Relaxed structures: CaFeGe2O6

Films of CaFeGe2O6 with (001) faces were cut to different thicknesses. Each has the bulk's composition, and bare surfaces. The in-plane lattice was held at the bulk's, and all atoms relaxed.

The (001) surface of CaFeGe2O6 (C2/c), 5.2 Å film, spin-polarized, relaxed in r2SCAN:
20
Lattice="6.8009 0.0818 0 -0.9266 6.738 0 0 0 17.9685" pbc="T T F"
O -0.803 6.071 6.653
O 5.549 2.037 7.073
Fe 3.517 1.935 7.288
O 3.588 3.929 7.321
Ge 0.1 0.853 7.387
O 1.623 1.698 7.697
Ca 5.935 4.212 7.67
O 3.909 0.049 8.111
Ge 2.742 5.007 8.332
O 1.097 4.716 8.752
O 6.566 0.563 9.216
Ge 4.921 0.272 9.636
O 3.754 5.23 9.858
Ca 1.728 1.067 10.299
O 6.04 3.581 10.271
O 4.075 1.35 10.647
Ge 0.762 4.344 10.582
Fe 4.146 3.344 10.681
O 2.114 3.242 10.896
O 0.738 5.865 11.315

The (001) surface of CaFeGe2O6 (C2/c), 5.2 Å film, spin-polarized, relaxed in PBEsol:
20
Lattice="6.7758 -0.0005 0 -1.0042 6.701 0 0 0 17.9685" pbc="T T F"
O 5.816 6.017 6.665
O 5.475 1.977 7.047
Fe 3.482 1.889 7.276
O 3.509 3.86 7.251
Ge 0.058 0.862 7.36
O 1.619 1.668 7.619
Ca 5.803 4.126 7.728
O 3.836 0.03 8.159
Ge 2.672 4.915 8.311
O 1.024 4.59 8.75
O 6.548 0.559 9.218
Ge 4.901 0.234 9.657
O 3.737 5.119 9.81
Ca 1.77 1.023 10.24
O 5.954 3.481 10.35
Ge 0.739 4.288 10.609
O 4.064 1.29 10.717
Fe 4.091 3.261 10.693
O 2.097 3.172 10.922
O 0.753 5.833 11.304

The (001) surface of CaFeGe2O6 (C2/c), 7.8 Å film, spin-polarized, relaxed in r2SCAN:
30
Lattice="6.8009 0.0818 0 -0.9266 6.738 0 0 0 20.5754" pbc="T T F"
O 0.611 2.439 7.035
O 3.185 4.381 6.959
O 4.725 6.756 6.954
Ca 5.89 4.491 7.478
Fe 2.691 2.533 7.623
Ge 3.245 5.944 7.702
Ge 6.262 1.488 7.793
O 2.971 0.416 7.949
O 4.96 2.571 8.345
O 0.511 4.81 9.069
O 4.145 5.386 9.229
O 0.088 0.725 9.3
O 2.421 2.644 9.679
Ge 1.216 3.785 10.23
Ca 2.166 0.254 10.288
Fe 4.384 2.829 10.288
Ge 4.873 6.575 10.346
O 4.492 0.86 10.897
O 0.148 2.889 11.347
O 2.013 5.007 11.275
O -0.81 5.948 11.507
O 4.044 3.36 12.23
O 2.207 1.074 12.626
Ge 2.78 4.487 12.782
Ge 0.833 2.082 12.873
Fe 4.342 1.11 12.952
Ca 5.804 4.564 13.098
O 3.631 5.778 13.54
O 6.097 1.873 13.616
O 1.417 3.666 13.621

The (001) surface of CaFeGe2O6 (C2/c), 7.8 Å film, spin-polarized, relaxed in PBEsol:
30
Lattice="6.7758 -0.0005 0 -1.0042 6.701 0 0 0 20.5754" pbc="T T F"
O 4.677 6.605 6.948
O 3.164 4.239 6.968
O 0.686 2.431 7.089
Ca 5.827 4.384 7.48
Fe 2.774 2.426 7.729
Ge 3.18 5.814 7.715
Ge 6.273 1.392 7.792
O 2.993 0.356 7.957
O 4.93 2.467 8.314
O 0.475 4.801 9.05
O 4.082 5.222 9.244
O 0.097 0.721 9.323
O 2.365 2.572 9.707
Ge 1.137 3.737 10.215
Ca 2.134 0.201 10.288
Fe 4.294 2.708 10.288
Ge 4.774 6.44 10.36
O 4.444 0.781 10.868
O 0.035 2.872 11.331
O 1.945 4.965 11.253
O -0.852 5.943 11.526
O 3.961 3.302 12.261
O 2.16 1.074 12.619
Fe 4.239 1.164 12.847
Ge 2.699 4.471 12.783
Ge 0.754 2.068 12.861
Ca 5.724 4.474 13.096
O 3.55 5.801 13.487
O 5.974 1.818 13.608
O 1.314 3.666 13.628

The (001) surface of CaFeGe2O6 (C2/c), 10.4 Å film, spin-polarized, relaxed in r2SCAN:
40
Lattice="6.8009 0.0818 0 -0.9266 6.738 0 0 0 23.1823" pbc="T T F"
O 3.376 4.529 6.928
O 5.914 0.081 7.004
O 0.871 2.549 7.132
Ca -0.601 4.555 7.422
Fe 2.986 2.682 7.648
Ge 3.44 6.061 7.699
Ge 6.454 1.609 7.794
O 3.231 0.61 7.884
O 5.139 2.731 8.144
O 0.882 5.126 8.947
O 4.21 5.531 9.32
O 0.168 0.849 9.375
O 2.551 2.863 9.712
Ca 2.343 0.426 10.134
Ge 1.203 3.923 10.146
Fe 4.597 3.1 10.204
Ge 5.772 0.076 10.371
O -0.283 3.296 10.809
O 4.47 1.075 10.896
O 1.828 5.03 11.478
O 5.803 6.216 11.704
O 4.088 3.433 12.286
O 2.039 1.131 12.373
Ge 2.785 4.432 12.811
Ge 0.553 0.504 13.037
Fe 3.96 1.408 12.979
Ca 6.215 4.083 13.048
O 6.006 1.646 13.47
O 1.588 3.578 13.807
O 3.421 5.716 13.862
O -0.052 6.039 14.235
O 3.419 1.778 15.038
O 5.327 3.899 15.299
Ge 2.103 2.899 15.388
Fe 5.571 1.827 15.534
Ge 4.191 5.185 15.483
Ca 1.431 6.61 15.761
O 0.886 1.878 16.05
O 2.644 4.427 16.178
O 4.255 6.718 16.254

The (001) surface of CaFeGe2O6 (C2/c), 10.4 Å film, spin-polarized, relaxed in PBEsol:
40
Lattice="6.7758 -0.0005 0 -1.0042 6.701 0 0 0 23.1823" pbc="T T F"
O 3.423 4.344 6.991
O 5.039 6.603 7.054
O 1.045 2.471 7.183
Ca -0.48 4.471 7.307
Ge -0.199 1.455 7.817
Ge 3.465 5.878 7.783
Fe 3.189 2.561 7.895
O 3.378 0.517 7.968
O 5.251 2.619 8.099
O 0.885 5.059 8.881
O 0.241 0.819 9.442
O 4.162 5.338 9.441
O 2.455 2.743 9.768
Fe 4.462 2.997 10.076
Ge 1.094 3.847 10.108
Ca 2.385 0.343 10.188
Ge 5.777 0 10.426
O -0.416 3.285 10.773
O 4.476 1.036 10.911
O 1.728 4.976 11.426
O 5.74 6.099 11.756
O 3.997 3.338 12.271
O 2.113 1.089 12.41
Ge 2.696 4.373 12.756
Ca 6.088 4.031 12.994
Ge 0.603 0.528 13.074
Fe 4.011 1.377 13.106
O 6.018 1.631 13.414
O 1.456 3.555 13.74
O 3.307 5.736 13.741
O -0.193 6.016 14.301
O 3.222 1.755 15.083
O 5.095 3.857 15.214
Fe 5.284 1.812 15.288
Ge 1.896 2.92 15.365
Ge 4.003 5.197 15.4
Ca 1.173 6.604 15.875
O 0.652 1.903 16
O 2.429 4.472 16.129
O 5.05 0.03 16.191
